Orthorhombic Sc5Ga3N8 from first principles

This crystal was modelled from Sc5Ga3N8 (P2/m; itself made from ScN by substitution) by rearranging the Sc and Ga atoms into a pattern of space group Cmmm.

Method
Structure relaxed by HSE06 in the program VASP. Also run on that structure: RPA@r2SCAN (VASP). Relaxed separately: r2SCAN (VASP).

Computing times, on virtual CPUs of a shared Intel Xeon server
Method | k-points | One run
HSE06 (VASP) | 3×3×3 | 18 min on 16 CPUs
r2SCAN (VASP) | 5×5×6 | 2.5 min on 8 CPUs
mBEEF (VASP) | 5×5×6 | 8.8 min on 2 CPUs
DSH (VASP) | 3×3×3 | 14 min on 16 CPUs
RPA@r2SCAN (VASP) | n/a | 2.5 h on 16 CPUs
One run is the wall time to compute the 16-atom cell from scratch, at fixed geometry with those k-points, plus any analysis of its bands, orbitals and charges, which differs between methods. One run of DSH (VASP) leaves out the run for its permittivity. Semilocal runs correct the energies, forces and stresses of HSE06 (VASP) for a coarse k-mesh, and a single run's time leaves them out. The RPA's time for a cell covers about twenty starts of its program, on the primitive cell and several k-meshes, which count as one run.

The RPA's numerical error is about 5 meV per atom in a crystal with a clear gap and 15 in one without, or at times three times that, so it doesn't resolve smaller differences. The HSE06 k-mesh is coarse, which can put its gap about 0.05 eV off.

Properties
Method | Band gap (eV) | Formation energy (eV/atom) | Volume per atom (Å³) | Harmonic-mean electron mass (m_e)
HSE06 | 1.87 | −1.310 | 10.73 | n/a
r2SCAN | 1.19 | −1.397 | 10.82 | 0.318
RPA@r2SCAN | n/a | −1.318 | n/a | n/a

In HSE06 the gap is direct; the valence edge is mainly N p; the conduction edge is mainly Sc d. PBEsol in the program VASP disagrees on the band gap, giving 0.66 eV.

Stability
At 0 K, the machine-learned potential PET-OMat-S finds it unstable, with imaginary vibration in a supercell of 64 atoms (down to 67i cm⁻¹). In HSE06 another ordering, of space group Cmm2, lies 14 meV/atom lower. In RPA@r2SCAN (VASP), at the HSE06 geometry, another ordering, of space group Cmm2, lies 14 meV/atom lower.

Structure
data_Sc5Ga3N8
_symmetry_space_group_name_H-M 'Cmmm'
_symmetry_Int_Tables_number 65
_cell_length_a 6.215
_cell_length_b 8.888
_cell_length_c 6.214
_cell_angle_alpha 90
_cell_angle_beta 90
_cell_angle_gamma 90
loop_
_atom_site_label
_atom_site_fract_x
_atom_site_fract_y
_atom_site_fract_z
N1 0.2606 0 0.2548
N2 0 0.2473 0
N3 0 0.2396 0.5
Sc1 0.25 0.25 0.2528
Sc2 0 0 0
Ga1 0 0.5 0.5
Ga2 0 0 0.5
Ga3 0 0.5 0